Relaxed structures: Y3CuSiSe7

One point defect at a time was put into Y3CuSiSe7: Y vacancy; Se interstitial; Li interstitial. The perfect cell has 24 atoms. Its lattice was held, and the atoms relaxed.

Y3CuSiSe7 (P63), relaxed in r2SCAN+D3(BJ):
{"group": "P6_3", "cell": {"a": 10.257, "c": 5.968}, "sites": [["Cu", "2a", 0, 0, 0.0466], ["Se", "2b", "1/3", "2/3", 0.7859], ["Se", "6c", 0.0994, 0.8387, 0.5302], ["Se", "6c", 0.1003, 0.5221, 0.2574], ["Si", "2b", "1/3", "2/3", 0.4099], ["Y", "6c", 0.1336, 0.777, 0.9999]]}

A neutral Y vacancy in Y3CuSiSe7 (P63), 24-atom cell, spin-polarized, relaxed in r2SCAN:
23
Lattice="0 0 6.0353 10.3099 0 0 -5.155 8.9286 0" pbc="T T T"
Y 2.593 6.859 0.025
Si 5.152 3.021 0.549
Se 0.004 6.027 1.252
Se 4.777 0.951 1.448
Se 7.102 3.734 1.429
Se 3.488 4.306 1.439
Se -2.943 8.055 2.847
Cu 5.191 8.851 2.784
Se -0.371 2.181 2.869
Se 3.345 7.435 2.898
Y 7.285 1.178 3.038
Y 2.455 2.098 3.036
Y 5.678 5.657 3.026
Si 0.005 6.014 3.473
Se 5.139 2.969 4.324
Se 1.643 4.7 4.36
Se -1.929 5.265 4.427
Se 0.352 8.078 4.468
Cu -0.004 0.008 5.78
Se 1.816 1.435 5.838
Se 5.52 6.612 5.868
Se 8.128 0.776 6.004
Y -2.079 7.76 6.026

A neutral Y vacancy in Y3CuSiSe7 (P63), 24-atom cell, spin-polarized, relaxed in PBEsol:
23
Lattice="0 0 5.8928 10.2062 0 0 -5.1031 8.8388 0" pbc="T T T"
Se 8.02 0.778 0.005
Y 2.588 6.794 0
Si 5.102 2.99 0.499
Se -0.006 5.949 1.136
Se 7.079 3.692 1.35
Se 4.726 0.909 1.393
Se 3.433 4.284 1.395
Se -2.896 7.979 2.842
Cu 5.132 8.779 2.801
Y 7.237 1.155 2.941
Y 2.401 2.065 2.932
Se -0.381 2.2 2.851
Y 5.637 5.611 2.918
Se 3.31 7.332 2.879
Si -0.003 5.941 3.364
Se 5.078 2.934 4.129
Se 1.649 4.626 4.246
Se -1.941 5.181 4.323
Se 0.359 8.016 4.344
Cu -0.006 0.01 5.721
Se 1.793 1.46 5.777
Se 5.483 6.528 5.791
Y -2.072 7.712 5.857

A neutral Y vacancy in Y3CuSiSe7 (P63), 24-atom cell, spin-polarized, relaxed in r2SCAN+D3(BJ):
23
Lattice="0 0 5.9684 10.2565 0 0 -5.1283 8.8824 0" pbc="T T T"
Y 2.578 6.825 0.019
Si 5.128 3.005 0.531
Se -0.003 5.969 1.22
Se 4.76 0.932 1.417
Se 7.081 3.72 1.391
Se 3.466 4.289 1.415
Se -0.376 2.207 2.814
Se -2.924 8.021 2.841
Cu -5.098 8.831 2.79
Se 3.327 7.395 2.889
Y 7.247 1.176 3
Y 2.445 2.083 2.981
Y 5.659 5.635 2.98
Si -0.003 5.961 3.435
Se 5.11 2.953 4.249
Se 1.641 4.656 4.316
Se -1.927 5.2 4.386
Se 0.345 8.031 4.408
Cu 0.002 0.014 5.745
Se 1.804 1.45 5.797
Se 5.492 6.576 5.831
Y -2.072 7.716 5.95
Se 8.086 0.787 5.95

A neutral Se interstitial in Y3CuSiSe7 (P63), 24-atom cell, relaxed in r2SCAN:
25
Lattice="0 0 6.0353 10.3099 0 0 -5.155 8.9286 0" pbc="T T T"
Y 2.812 6.841 0.008
Si 5.221 3.017 0.495
Se 4.75 1.003 1.432
Se 7.192 3.658 1.415
Se 0.258 6.651 1.381
Se 3.658 4.343 1.46
Se 0.21 4.065 1.893
Cu 5.269 8.688 2.722
Se -2.831 8.111 2.834
Y 7.155 0.947 2.949
Y 2.426 2.172 2.922
Se 3.407 7.353 2.941
Se -0.493 1.96 3.007
Y 5.819 5.718 2.996
Si 0.106 5.99 3.579
Se 5.199 2.979 4.283
Se -1.88 5.288 4.478
Se 1.657 4.665 4.633
Se 0.367 8.057 4.572
Y -0.706 2.97 5.657
Se 1.794 1.491 5.839
Cu 5.177 8.887 5.825
Se 8.09 0.697 5.941
Se 5.64 6.596 5.882
Y -2.126 7.883 5.998

A neutral Se interstitial in Y3CuSiSe7 (P63), 24-atom cell, relaxed in PBEsol:
25
Lattice="0 0 5.8928 10.2062 0 0 -5.1031 8.8388 0" pbc="T T T"
Si 5.175 2.974 0.459
Se 0.269 6.665 1.308
Se 4.684 0.958 1.404
Se 7.153 3.612 1.378
Se 3.608 4.302 1.426
Se 0.237 4.149 1.776
Cu 5.208 8.609 2.744
Se -2.786 8.037 2.823
Y 7.111 0.924 2.85
Se -0.487 1.984 2.87
Y 2.385 2.148 2.855
Y 5.776 5.656 2.912
Se 3.37 7.237 2.904
Si 0.094 5.921 3.502
Se 5.147 2.933 4.108
Se -1.891 5.223 4.407
Se 1.638 4.569 4.547
Se 0.365 8.009 4.464
Y -0.72 2.9 5.528
Se 1.765 1.497 5.74
Cu 5.118 8.783 5.704
Se 7.976 0.663 5.81
Se 5.6 6.502 5.799
Y -2.115 7.817 5.839
Y 2.802 6.747 5.866

A neutral Se interstitial in Y3CuSiSe7 (P63), 24-atom cell, relaxed in r2SCAN+D3(BJ):
25
Lattice="0 0 5.9684 10.2565 0 0 -5.1283 8.8824 0" pbc="T T T"
Si 5.195 2.998 0.486
Se 4.725 0.987 1.415
Se 7.164 3.641 1.395
Se 3.632 4.318 1.442
Se 0.259 6.64 1.35
Se 0.215 4.095 1.845
Cu 5.239 8.645 2.72
Se -2.811 8.071 2.827
Y 7.128 0.943 2.91
Se -0.486 1.966 2.947
Y 2.415 2.157 2.894
Se 3.387 7.302 2.924
Y 5.792 5.684 2.959
Si 0.101 5.951 3.539
Se 5.172 2.959 4.217
Se -1.879 5.254 4.437
Se 0.362 8.024 4.511
Se 1.651 4.626 4.586
Y -0.711 2.942 5.594
Se 1.783 1.49 5.792
Se 5.616 6.552 5.84
Cu 5.147 8.836 5.769
Se 8.035 0.685 5.881
Y -2.115 7.844 5.924
Y 2.802 6.796 5.962

A neutral Li interstitial in Y3CuSiSe7 (P63), 24-atom cell, spin-polarized, relaxed in r2SCAN:
25
Lattice="0 0 6.0353 10.3099 0 0 -5.155 8.9286 0" pbc="T T T"
Si 5.196 2.897 0.546
Se -0.051 6.042 1.325
Se 4.913 0.831 1.454
Se 7.113 3.731 1.457
Se 3.584 4.219 1.499
Li 1.254 4.221 2.101
Cu 5.154 8.909 2.696
Se -0.234 2.315 2.772
Se 3.304 7.473 2.825
Se -3.004 7.984 2.794
Y 7.359 1.179 3.011
Y 5.626 5.726 3.034
Y 2.674 1.783 3.097
Si -0.088 6.076 3.615
Se 5.173 2.956 4.329
Se 1.565 4.728 4.52
Se -2.002 5.191 4.468
Se 0.252 8.121 4.508
Cu -5.142 8.925 5.729
Se 8.128 0.828 5.827
Se 1.846 1.455 5.845
Y -0.609 3.099 5.844
Se 5.446 6.598 5.839
Y 2.632 6.981 6.025
Y -2.228 7.76 6.016

A neutral Li interstitial in Y3CuSiSe7 (P63), 24-atom cell, spin-polarized, relaxed in PBEsol:
25
Lattice="0 0 5.8928 10.2062 0 0 -5.1031 8.8388 0" pbc="T T T"
Si 5.151 2.858 0.495
Se -0.067 5.979 1.201
Se 4.824 0.794 1.413
Se 7.074 3.69 1.414
Se 3.563 4.223 1.444
Li 1.233 4.159 1.946
Cu 5.104 8.812 2.711
Se -0.288 2.295 2.76
Se 3.276 7.352 2.818
Se -2.933 7.942 2.801
Y 7.273 1.124 2.908
Y 5.61 5.694 2.933
Y 2.61 1.826 3.028
Si -0.083 6.001 3.489
Se 5.139 2.929 4.141
Se 1.562 4.616 4.388
Se -2.012 5.146 4.355
Se 0.291 8.049 4.389
Cu 0.009 0.007 5.674
Se 8.008 0.792 5.748
Y -0.649 3.059 5.702
Se 1.807 1.506 5.799
Se 5.438 6.532 5.764
Y -2.194 7.736 5.847
Y 2.636 6.859 5.857

A neutral Li interstitial in Y3CuSiSe7 (P63), 24-atom cell, spin-polarized, relaxed in r2SCAN+D3(BJ):
25
Lattice="0 0 5.9684 10.2565 0 0 -5.1283 8.8824 0" pbc="T T T"
Si 5.17 2.882 0.529
Se -0.055 6.005 1.283
Se 4.877 0.819 1.43
Se 7.085 3.716 1.432
Se 3.562 4.21 1.468
Li 1.242 4.19 2.049
Cu 5.127 8.862 2.692
Se -0.251 2.307 2.762
Se 3.286 7.42 2.818
Se -2.975 7.955 2.792
Y 7.315 1.165 2.967
Y 5.606 5.701 2.988
Y 2.65 1.797 3.062
Si -0.084 6.037 3.563
Se 5.151 2.944 4.257
Se -1.999 5.161 4.41
Se 0.262 8.08 4.447
Se 1.568 4.683 4.457
Cu -5.116 8.881 5.695
Se 8.074 0.818 5.787
Se 1.833 1.467 5.813
Y -0.616 3.084 5.779
Se 5.433 6.561 5.799
Y 2.625 6.928 5.95
Y -2.209 7.732 5.94
